Relaxed structures: Mg3ZnS4

One point defect at a time was put into Mg3ZnS4: S vacancy (next to 6 Mg); Zn interstitial. The perfect cell has 32 atoms. Its lattice was held, and the atoms relaxed.

A neutral S vacancy (next to 6 Mg) in Mg3ZnS4 (Pm-3m), 32-atom cell, relaxed in PBE (VASP):
{"group": "Im-3m", "cell": {"a": 10.391}, "sites": [["Mg", "12d", 0, 0.25, 0.5], ["Mg", "12e", 0, 0, 0.2519], ["S", "6b", 0, 0, 0.5], ["S", "24h", 0, 0.2481, 0.2481], ["Zn", "8c", 0.25, 0.25, 0.25]]}

A neutral Zn interstitial in Mg3ZnS4 (Pm-3m), 32-atom cell, relaxed in PBE (VASP):
{"group": "R3m", "cell": {"a": 14.695, "c": 8.999}, "sites": [["Mg", "9b", 0.0878, 0.1756, 0.8973], ["Mg", "9b", 0.1756, 0.0878, 0.5876], ["Mg", "18c", 0.0837, 0.4171, 0.9091], ["S", "3a", 0, 0, 0.7425], ["S", "9b", 0.0894, 0.1788, 0.4224], ["S", "9b", "1/6", 0.3333, 0.0758], ["S", "9b", 0.1788, 0.0894, 0.0626], ["S", "18c", 0, 0.2528, 0.7425], ["Zn", "3a", 0, 0, 0.1173], ["Zn", "3a", 0, 0, 0.3672], ["Zn", "9b", 0.1668, 0.3335, 0.5754]]}
